Relaxed structures: TiMoS4

One point defect at a time was put into TiMoS4: S vacancy (next to 3 Mo); Mo-on-Ti antisite. The perfect cell has 24 atoms. Its lattice was held, and the atoms relaxed.

A neutral S vacancy (next to 3 Mo) in TiMoS4 (P-6m2), 24-atom cell, relaxed in PBE+D3(BJ) (VASP):
{"group": "P3m1", "cell": {"a": 6.435, "c": 11.868}, "sites": [["Mo", "1c", "2/3", "1/3", 0.9994], ["Mo", "3d", 0.1658, 0.3316, 0.0011], ["S", "1a", 0, 0, 0.8749], ["S", "1c", "2/3", "1/3", 0.3718], ["S", "1c", "2/3", "1/3", 0.6294], ["S", "3d", 0.007, 0.5035, 0.8708], ["S", "3d", 0.1656, 0.3312, 0.6275], ["S", "3d", 0.1677, 0.3354, 0.3702], ["S", "3d", 0.5014, 0.0029, 0.1295], ["Ti", "1a", 0, 0, 0.4934], ["Ti", "3d", 0.0001, 0.5001, 0.5014]]}

A neutral Mo-on-Ti antisite in TiMoS4 (P-6m2), 24-atom cell, relaxed in PBE+D3(BJ) (VASP):
{"group": "P-6m2", "cell": {"a": 6.435, "c": 11.868}, "sites": [["Mo", "1c", "1/3", "2/3", 0], ["Mo", "1f", "2/3", "1/3", 0.5], ["Mo", "3j", 0.3333, 0.1667, 0], ["S", "2h", "1/3", "2/3", 0.3698], ["S", "2i", "2/3", "1/3", 0.1298], ["S", "6n", 0.1667, 0.3334, 0.1297], ["S", "6n", 0.3363, 0.1681, 0.3712], ["Ti", "3k", 0.1679, 0.3359, 0.5]]}
